Relaxed structures: Sc3AlN4

Biaxial strain was applied to Sc3AlN4 in the (0001) plane. Positive strain is tensile. Indices refer to the conventional cell of the ordered crystal (R-3m). On the cubic axes of the simpler crystal in which Al and Sc aren't told apart, (0001) is of the type {111}. The atoms and the rest of the lattice relaxed, so that the only stress is the imposed one.

Sc3AlN4 (R-3m), -1% biaxial strain in the (0001) plane, relaxed in PBEsol (Quantum ESPRESSO):
{"group": "R-3m", "cell": {"a": 3.066, "c": 30.289}, "sites": [["Al", "3b", 0, 0, 0.5], ["N", "6c", 0, 0, 0.1294], ["N", "6c", 0, 0, 0.3765], ["Sc", "3a", 0, 0, 0], ["Sc", "6c", 0, 0, 0.247]]}

Sc3AlN4 (R-3m), -1% biaxial strain in the (0001) plane, relaxed in r2SCAN (VASP):
{"group": "R-3m", "cell": {"a": 3.085, "c": 30.531}, "sites": [["Al", "3b", 0, 0, 0.5], ["N", "6c", 0, 0, 0.1299], ["N", "6c", 0, 0, 0.3766], ["Sc", "3a", 0, 0, 0], ["Sc", "6c", 0, 0, 0.2468]]}

Sc3AlN4 (R-3m), +1% biaxial strain in the (0001) plane, relaxed in PBEsol (Quantum ESPRESSO):
{"group": "R-3m", "cell": {"a": 3.128, "c": 30.038}, "sites": [["Al", "3b", 0, 0, 0.5], ["N", "6c", 0, 0, 0.1293], ["N", "6c", 0, 0, 0.3765], ["Sc", "3a", 0, 0, 0], ["Sc", "6c", 0, 0, 0.247]]}

Sc3AlN4 (R-3m), +1% biaxial strain in the (0001) plane, relaxed in r2SCAN (VASP):
{"group": "R-3m", "cell": {"a": 3.148, "c": 30.298}, "sites": [["Al", "3b", 0, 0, 0.5], ["N", "6c", 0, 0, 0.1297], ["N", "6c", 0, 0, 0.3766], ["Sc", "3a", 0, 0, 0], ["Sc", "6c", 0, 0, 0.2468]]}

Sc3AlN4 (R-3m), +2% biaxial strain in the (0001) plane, relaxed in PBEsol (Quantum ESPRESSO):
{"group": "R-3m", "cell": {"a": 3.159, "c": 29.913}, "sites": [["Al", "3b", 0, 0, 0.5], ["N", "6c", 0, 0, 0.1292], ["N", "6c", 0, 0, 0.3764], ["Sc", "3a", 0, 0, 0], ["Sc", "6c", 0, 0, 0.247]]}

Sc3AlN4 (R-3m), +2% biaxial strain in the (0001) plane, relaxed in r2SCAN (VASP):
{"group": "R-3m", "cell": {"a": 3.179, "c": 30.182}, "sites": [["Al", "3b", 0, 0, 0.5], ["N", "6c", 0, 0, 0.1296], ["N", "6c", 0, 0, 0.3765], ["Sc", "3a", 0, 0, 0], ["Sc", "6c", 0, 0, 0.2468]]}

Sc3AlN4 (R-3m), +2% biaxial strain in the (0001) plane, other dimensions held, relaxed in PBEsol (Quantum ESPRESSO):
{"group": "R-3m", "cell": {"a": 3.159, "c": 30.164}, "sites": [["Al", "3b", 0, 0, 0.5], ["N", "6c", 0, 0, 0.1291], ["N", "6c", 0, 0, 0.3764], ["Sc", "3a", 0, 0, 0], ["Sc", "6c", 0, 0, 0.247]]}

Sc3AlN4 (R-3m), +2% biaxial strain in the (0001) plane, other dimensions held, relaxed in r2SCAN (VASP):
{"group": "R-3m", "cell": {"a": 3.179, "c": 30.414}, "sites": [["Al", "3b", 0, 0, 0.5], ["N", "6c", 0, 0, 0.1296], ["N", "6c", 0, 0, 0.3765], ["Sc", "3a", 0, 0, 0], ["Sc", "6c", 0, 0, 0.2469]]}
